Relaxed structures: Sc2CSe

One point defect at a time was put into Sc2CSe: C vacancy; Sc vacancy (3-fold site); Sc vacancy (7-fold site). The perfect cell has 28 atoms. Its lattice was held, and the atoms relaxed.

A neutral C vacancy in Sc2CSe (R3m), 28-atom cell, spin-polarized, relaxed in PBE (VASP):
{"group": "R3", "cell": {"a": 10.029, "c": 20.639}, "sites": [["C", "9b", 0.0449, 0.811, 0.4715], ["C", "9b", 0.1413, 0.4338, 0.8056], ["Sc", "3a", 0, 0, 0.442], ["Sc", "3a", 0, 0, 0.9062], ["Sc", "9b", 0.0432, 0.8073, 0.1107], ["Sc", "9b", 0.063, 0.8142, 0.5725], ["Sc", "9b", 0.1184, 0.398, 0.4427], ["Sc", "9b", 0.135, 0.4218, 0.9066], ["Se", "3a", 0, 0, 0.3058], ["Se", "9b", 0.0488, 0.8144, 0.9773], ["Se", "9b", 0.1557, 0.43, 0.3097]]}

A neutral Sc vacancy (3-fold site) in Sc2CSe (R3m), 28-atom cell, spin-polarized, relaxed in PBE (VASP):
{"group": "R3", "cell": {"a": 10.029, "c": 20.639}, "sites": [["C", "3a", 0, 0, 0.3744], ["C", "9b", 0.171, 0.08, 0.3867], ["C", "9b", 0.1761, 0.7506, 0.4092], ["Sc", "3a", 0, 0, 0.4772], ["Sc", "9b", 0.0111, 0.5825, 0.7816], ["Sc", "9b", 0.0845, 0.5574, 0.0047], ["Sc", "9b", 0.0869, 0.216, 0.7013], ["Sc", "9b", 0.1656, 0.4173, 0.5043], ["Se", "3a", 0, 0, 0.9092], ["Se", "9b", 0.1173, 0.6697, 0.2373], ["Se", "9b", 0.1582, 0.4279, 0.7996]]}

A neutral Sc vacancy (7-fold site) in Sc2CSe (R3m), 28-atom cell, spin-polarized, relaxed in PBE (VASP):
{"group": "R3", "cell": {"a": 10.029, "c": 20.639}, "sites": [["C", "3a", 0, 0, 0.782], ["C", "9b", 0.049, 0.8098, 0.4743], ["C", "9b", 0.1411, 0.4293, 0.8069], ["Sc", "3a", 0, 0, 0.4463], ["Sc", "9b", 0.0455, 0.8086, 0.1081], ["Sc", "9b", 0.0531, 0.8034, 0.5768], ["Sc", "9b", 0.1334, 0.4174, 0.4428], ["Sc", "9b", 0.1447, 0.4225, 0.9096], ["Se", "3a", 0, 0, 0.31], ["Se", "9b", 0.0466, 0.8238, 0.9744], ["Se", "9b", 0.1448, 0.4275, 0.3089]]}
